Relaxed structures: In3GaSeS3

Biaxial strain was applied to In3GaSeS3 in the (001) plane. Positive strain is tensile. Indices refer to the conventional cell of the ordered crystal (Pm). The atoms and the rest of the lattice relaxed, so that the only stress is the imposed one.

In3GaSeS3 (Pm), relaxed in HSE06:
{"group": "Pm", "cell": {"a": 5.079, "b": 3.913, "c": 10.367, "beta": 90.18}, "sites": [["Ga", "1a", 0.1228, 0, 0.1264], ["In", "1a", 0.9164, 0, 0.8886], ["In", "1b", 0.3867, 0.5, 0.6171], ["In", "1b", 0.6172, 0.5, 0.3726], ["S", "1a", 0.0798, 0, 0.6574], ["S", "1a", 0.9186, 0, 0.3274], ["S", "1b", 0.3827, 0.5, 0.1586], ["Se", "1b", 0.5758, 0.5, 0.8518]]}

In3GaSeS3 (Pm), relaxed in HISS+SOC:
{"group": "Pm", "cell": {"a": 5.052, "b": 3.888, "c": 10.269, "beta": 90.25}, "sites": [["Ga", "1a", 0.1248, 0, 0.1261], ["In", "1a", 0.9142, 0, 0.8891], ["In", "1b", 0.384, 0.5, 0.6163], ["In", "1b", 0.62, 0.5, 0.3731], ["S", "1a", 0.0798, 0, 0.6578], ["S", "1a", 0.9186, 0, 0.327], ["S", "1b", 0.3825, 0.5, 0.1595], ["Se", "1b", 0.5761, 0.5, 0.8511]]}

In3GaSeS3 (Pm), -1% biaxial strain in the (001) plane, relaxed in HSE06:
{"group": "Pm", "cell": {"a": 5.026, "b": 3.874, "c": 10.396, "beta": 90.18}, "sites": [["Ga", "1a", 0.1263, 0, 0.1261], ["In", "1a", 0.914, 0, 0.8895], ["In", "1b", 0.3833, 0.5, 0.6163], ["In", "1b", 0.6194, 0.5, 0.3735], ["S", "1a", 0.0697, 0, 0.6569], ["S", "1a", 0.9281, 0, 0.3285], ["S", "1b", 0.393, 0.5, 0.1573], ["Se", "1b", 0.5662, 0.5, 0.8517]]}

In3GaSeS3 (Pm), -1% biaxial strain in the (001) plane, relaxed in PBEsol (doubtful: it relaxed to a cell whose proportions differ from the given one's by over 8%):
{"group": "Pm", "cell": {"a": 4.396, "b": 3.869, "c": 10.592, "beta": 90.1}, "sites": [["Ga", "1a", 0.1386, 0, 0.8734], ["In", "1a", 0.9223, 0, 0.1078], ["In", "1b", 0.3744, 0.5, 0.3849], ["In", "1b", 0.6156, 0.5, 0.6255], ["S", "1a", 0.0019, 0, 0.3484], ["S", "1a", 0.9859, 0, 0.663], ["S", "1b", 0.4574, 0.5, 0.8533], ["Se", "1b", 0.5039, 0.5, 0.1437]]}

In3GaSeS3 (Pm), -1% biaxial strain in the (001) plane, relaxed in r2SCAN:
{"group": "Pm", "cell": {"a": 4.764, "b": 3.878, "c": 10.527, "beta": 90.17}, "sites": [["Ga", "1a", 0.1341, 0, 0.126], ["In", "1a", 0.9133, 0, 0.8919], ["In", "1b", 0.3761, 0.5, 0.6148], ["In", "1b", 0.6214, 0.5, 0.375], ["S", "1a", 0.0412, 0, 0.6552], ["S", "1a", 0.9532, 0, 0.3314], ["S", "1b", 0.42, 0.5, 0.1535], ["Se", "1b", 0.5407, 0.5, 0.8523]]}

In3GaSeS3 (Pm), -1% biaxial strain in the (001) plane, relaxed in HISS+SOC:
{"group": "Pm", "cell": {"a": 5.023, "b": 3.848, "c": 10.292, "beta": 90.26}, "sites": [["Ga", "1a", 0.1275, 0, 0.1258], ["In", "1a", 0.9124, 0, 0.8898], ["In", "1b", 0.3814, 0.5, 0.6157], ["In", "1b", 0.6217, 0.5, 0.3739], ["S", "1a", 0.0721, 0, 0.6575], ["S", "1a", 0.9257, 0, 0.3278], ["S", "1b", 0.3903, 0.5, 0.1586], ["Se", "1b", 0.5689, 0.5, 0.851]]}

In3GaSeS3 (Pm), -2% biaxial strain in the (001) plane, relaxed in HSE06:
{"group": "Pm", "cell": {"a": 4.975, "b": 3.835, "c": 10.425, "beta": 90.18}, "sites": [["Ga", "1a", 0.1301, 0, 0.1258], ["In", "1a", 0.9124, 0, 0.8904], ["In", "1b", 0.3795, 0.5, 0.6156], ["In", "1b", 0.6209, 0.5, 0.3743], ["S", "1a", 0.0595, 0, 0.6565], ["S", "1a", 0.9372, 0, 0.3295], ["S", "1b", 0.4034, 0.5, 0.1562], ["Se", "1b", 0.557, 0.5, 0.8517]]}

In3GaSeS3 (Pm), -2% biaxial strain in the (001) plane, relaxed in PBEsol (doubtful: it relaxed to a cell whose proportions differ from the given one's by over 8%):
{"group": "Pm", "cell": {"a": 4.352, "b": 3.829, "c": 10.645, "beta": 90.12}, "sites": [["Ga", "1a", 0.1376, 0, 0.8732], ["In", "1a", 0.927, 0, 0.1074], ["In", "1b", 0.3766, 0.5, 0.3849], ["In", "1b", 0.6109, 0.5, 0.6256], ["S", "1a", 0.9901, 0, 0.6628], ["S", "1a", 0.9955, 0, 0.3483], ["S", "1b", 0.4636, 0.5, 0.854], ["Se", "1b", 0.4987, 0.5, 0.1438]]}

In3GaSeS3 (Pm), -2% biaxial strain in the (001) plane, relaxed in r2SCAN:
{"group": "Pm", "cell": {"a": 4.716, "b": 3.839, "c": 10.565, "beta": 90.15}, "sites": [["Ga", "1a", 0.136, 0, 0.1258], ["In", "1a", 0.9135, 0, 0.8926], ["In", "1b", 0.375, 0.5, 0.6144], ["In", "1b", 0.6209, 0.5, 0.3754], ["S", "1a", 0.0332, 0, 0.655], ["S", "1a", 0.9601, 0, 0.3319], ["S", "1b", 0.4282, 0.5, 0.1525], ["Se", "1b", 0.5332, 0.5, 0.8523]]}

In3GaSeS3 (Pm), -2% biaxial strain in the (001) plane, relaxed in HISS+SOC:
{"group": "Pm", "cell": {"a": 4.972, "b": 3.809, "c": 10.324, "beta": 90.25}, "sites": [["Ga", "1a", 0.131, 0, 0.1255], ["In", "1a", 0.9108, 0, 0.8906], ["In", "1b", 0.378, 0.5, 0.6149], ["In", "1b", 0.623, 0.5, 0.3747], ["S", "1a", 0.0627, 0, 0.6571], ["S", "1a", 0.9342, 0, 0.3288], ["S", "1b", 0.4, 0.5, 0.1575], ["Se", "1b", 0.5603, 0.5, 0.8509]]}

In3GaSeS3 (Pm), -3% biaxial strain in the (001) plane, relaxed in HSE06:
{"group": "Pm", "cell": {"a": 4.924, "b": 3.796, "c": 10.453, "beta": 90.18}, "sites": [["Ga", "1a", 0.1333, 0, 0.1256], ["In", "1a", 0.9112, 0, 0.8912], ["In", "1b", 0.3765, 0.5, 0.615], ["In", "1b", 0.6219, 0.5, 0.375], ["S", "1a", 0.0499, 0, 0.6561], ["S", "1a", 0.9459, 0, 0.3304], ["S", "1b", 0.4133, 0.5, 0.155], ["Se", "1b", 0.5481, 0.5, 0.8518]]}

In3GaSeS3 (Pm), -3% biaxial strain in the (001) plane, relaxed in PBEsol (doubtful: it relaxed to a cell whose proportions differ from the given one's by over 8%):
{"group": "Pm", "cell": {"a": 4.307, "b": 3.79, "c": 10.705, "beta": 90.15}, "sites": [["Ga", "1a", 0.1359, 0, 0.873], ["In", "1a", 0.9326, 0, 0.1069], ["In", "1b", 0.38, 0.5, 0.3848], ["In", "1b", 0.6049, 0.5, 0.6259], ["S", "1a", 0.9897, 0, 0.3479], ["S", "1a", 0.9935, 0, 0.6629], ["S", "1b", 0.4692, 0.5, 0.8546], ["Se", "1b", 0.4942, 0.5, 0.1439]]}

In3GaSeS3 (Pm), -3% biaxial strain in the (001) plane, relaxed in r2SCAN:
{"group": "Pm", "cell": {"a": 4.668, "b": 3.8, "c": 10.605, "beta": 90.12}, "sites": [["Ga", "1a", 0.1372, 0, 0.1258], ["In", "1a", 0.9148, 0, 0.8931], ["In", "1b", 0.3746, 0.5, 0.6142], ["In", "1b", 0.6196, 0.5, 0.3757], ["S", "1a", 0.0255, 0, 0.6547], ["S", "1a", 0.9663, 0, 0.3324], ["S", "1b", 0.4359, 0.5, 0.1516], ["Se", "1b", 0.5262, 0.5, 0.8524]]}

In3GaSeS3 (Pm), -3% biaxial strain in the (001) plane, relaxed in HISS+SOC:
{"group": "Pm", "cell": {"a": 4.921, "b": 3.771, "c": 10.354, "beta": 90.23}, "sites": [["Ga", "1a", 0.1333, 0, 0.1253], ["In", "1a", 0.9094, 0, 0.8914], ["In", "1b", 0.3761, 0.5, 0.6144], ["In", "1b", 0.6243, 0.5, 0.3754], ["S", "1a", 0.0537, 0, 0.6567], ["S", "1a", 0.9426, 0, 0.3297], ["S", "1b", 0.4091, 0.5, 0.1562], ["Se", "1b", 0.5516, 0.5, 0.851]]}

In3GaSeS3 (Pm), -3% biaxial strain in the (001) plane, other dimensions held, relaxed in HSE06:
{"group": "Pm", "cell": {"a": 4.924, "b": 3.796, "c": 10.368, "beta": 90.18}, "sites": [["Ga", "1a", 0.1352, 0, 0.1255], ["In", "1a", 0.9087, 0, 0.8912], ["In", "1b", 0.3741, 0.5, 0.6146], ["In", "1b", 0.6255, 0.5, 0.3754], ["S", "1a", 0.0471, 0, 0.655], ["S", "1a", 0.9486, 0, 0.3315], ["S", "1b", 0.415, 0.5, 0.1546], ["Se", "1b", 0.5458, 0.5, 0.8524]]}

In3GaSeS3 (Pm), -3% biaxial strain in the (001) plane, other dimensions held, relaxed in PBEsol (doubtful: it relaxed to a cell whose proportions differ from the given one's by over 8%):
{"group": "Pm", "cell": {"a": 4.307, "b": 3.79, "c": 10.544, "beta": 90.08}, "sites": [["Ga", "1a", 0.1395, 0, 0.8728], ["In", "1a", 0.9274, 0, 0.1072], ["In", "1b", 0.3737, 0.5, 0.3855], ["In", "1b", 0.6121, 0.5, 0.6254], ["S", "1a", 0.9846, 0, 0.3499], ["S", "1a", 0.9992, 0, 0.6606], ["S", "1b", 0.473, 0.5, 0.8557], ["Se", "1b", 0.4905, 0.5, 0.1429]]}

In3GaSeS3 (Pm), -3% biaxial strain in the (001) plane, other dimensions held, relaxed in r2SCAN:
{"group": "Pm", "cell": {"a": 4.668, "b": 3.8, "c": 10.492, "beta": 90.19}, "sites": [["Ga", "1a", 0.1397, 0, 0.1258], ["In", "1a", 0.9123, 0, 0.893], ["In", "1b", 0.3705, 0.5, 0.6136], ["In", "1b", 0.6239, 0.5, 0.3762], ["S", "1a", 0.0215, 0, 0.6534], ["S", "1a", 0.9702, 0, 0.3338], ["S", "1b", 0.4385, 0.5, 0.1511], ["Se", "1b", 0.5234, 0.5, 0.853]]}

In3GaSeS3 (Pm), -3% biaxial strain in the (001) plane, other dimensions held, relaxed in HISS+SOC:
{"group": "Pm", "cell": {"a": 4.921, "b": 3.771, "c": 10.262, "beta": 90.25}, "sites": [["Ga", "1a", 0.1355, 0, 0.1252], ["In", "1a", 0.9068, 0, 0.8914], ["In", "1b", 0.373, 0.5, 0.6139], ["In", "1b", 0.6278, 0.5, 0.3758], ["S", "1a", 0.0505, 0, 0.6556], ["S", "1a", 0.9459, 0, 0.3308], ["S", "1b", 0.4113, 0.5, 0.1559], ["Se", "1b", 0.5492, 0.5, 0.8515]]}
